Computed properties of Co3V2Si4 (P-3m1)

The starting structure is that of CoSi2 (Fm-3m), with 1/3 of the Si replaced by V in one ordered arrangement.

Method
PBEsol: plane-wave DFT (VASP), gave the structure
PET-OMat-S: machine-learned potential, relaxed for itself
LAK: meta-GGA DFT (VASP), relaxed for itself

Computing times, on virtual CPUs of a shared server
Method | k-points | One run
PBEsol (VASP) | 10×10×3 | 83 s on 1 CPU
LAK (VASP) | 10×10×3 | 1.8 min on 8 CPUs
PET-OMat-S | n/a | under 1 s on 1 CPU
One run is the wall time to compute the 9-atom cell from scratch, at fixed geometry with those k-points, plus any analysis of its bands, orbitals and charges, which differs between methods.

The density of states is a broadened average over interpolated bands, and can be 20% or more from the value at the Fermi level itself. The properties listed below are for a state with no moment on Co.

Structure
data_Co3V2Si4
_symmetry_space_group_name_H-M 'P-3m1'
_symmetry_Int_Tables_number 164
_cell_length_a 3.742
_cell_length_b 3.742
_cell_length_c 9.607
_cell_angle_alpha 90
_cell_angle_beta 90
_cell_angle_gamma 120
loop_
_atom_site_label
_atom_site_fract_x
_atom_site_fract_y
_atom_site_fract_z
Si1 0.3333 0.6667 0.4134
Si2 0 0 0.2576
V1 0.6667 0.3333 0.094
Co1 0.3333 0.6667 0.1685
Co2 0 0 0.5

Properties
Property | Method and value
Formation energy (eV/atom) | PBEsol gives −0.390, PET-OMat-S gives −0.312
Bulk modulus (GPa) | PET-OMat-S gives 158
Density of states within 0.4 eV of E_F (states/eV per atom) | PBEsol gives 0.50, LAK gives 0.37

Stability
At 0 K, PBEsol finds no imaginary vibration at the zone centre.